Al4Te3Se3 (Cm)

This crystal was derived from Al2S3 (I41md) by replacing 50% of the S by Te in an ordered pattern, then replacing S by Se.

Method
We optimised the atoms and lattice with plane-wave HSE06 in VASP, keeping the symmetry. We then ran SCAN (GPAW) on the result. For comparison we relaxed it with r2SCAN (VASP) and the machine-learned potential MACE-MPA-0.

Computing times, on virtual CPUs of a shared Intel Xeon server
Method | k-points | One run
HSE06 (VASP) | 3×3×3 | not given
r2SCAN (VASP) | 5×5×5 | not given
SCAN (GPAW) | 5×5×5 | 6.2 min on 4 CPUs
TASK (GPAW) | 5×5×5 | 12 min on 8 CPUs
DSH (VASP) | 3×3×3 | not given
MACE-MPA-0 | n/a | under 1 s on 1 CPU
One run is the wall time to compute the 10-atom cell from scratch, at fixed geometry with those k-points, plus any analysis of its bands, orbitals and charges, which differs between methods. One run of DSH (VASP) leaves out the run for its permittivity. Semilocal runs correct the energies, forces and stresses of HSE06 (VASP) for a coarse k-mesh, and a single run's time leaves them out.

Spin-orbit coupling is left out of the properties listed below, though the crystal holds Te. The HSE06 k-mesh is coarse, which can put its gap about 0.05 eV off.

Structure
The crystal is monoclinic (Cm). Its primitive cell in fractional coordinates:
a, b, c = 7.511, 7.769, 7.769 Å; α, β, γ = 122.92°, 121.93°, 86.75°
Al 0.2186 0.9999 0.2188
Al 0.7522 0.027 0.2728
Al 0.7784 0.9993 0.7792
Al 0.7522 0.4793 0.7252
Te 0.5981 0.6125 0.9857
Te 0.3519 0.8628 0.4891
Te 0.0092 0.2362 0.773
Se 0.4789 0.2167 0.2622
Se 0.9669 0.2129 0.2401
Se 0.9669 0.7269 0.754

Properties
Property | Method and value
Band gap (eV) | HSE06 gives 2.98, r2SCAN gives 2.61, SCAN gives 2.59
Formation energy (eV/atom) | HSE06 gives −0.798, r2SCAN gives −0.791, MACE-MPA-0 gives −0.694
Volume per atom (Å³) | HSE06 gives 30.56, r2SCAN gives 30.57, MACE-MPA-0 gives 30.84
Bulk modulus (GPa) | MACE-MPA-0 gives 27
Harmonic-mean hole mass (m_e) | r2SCAN gives 0.60

In HSE06 the gap is indirect; the valence edge is mainly Te p and Se p.

Stability
At 0 K, MACE-MPA-0 finds no imaginary vibration in a supercell of 80 atoms.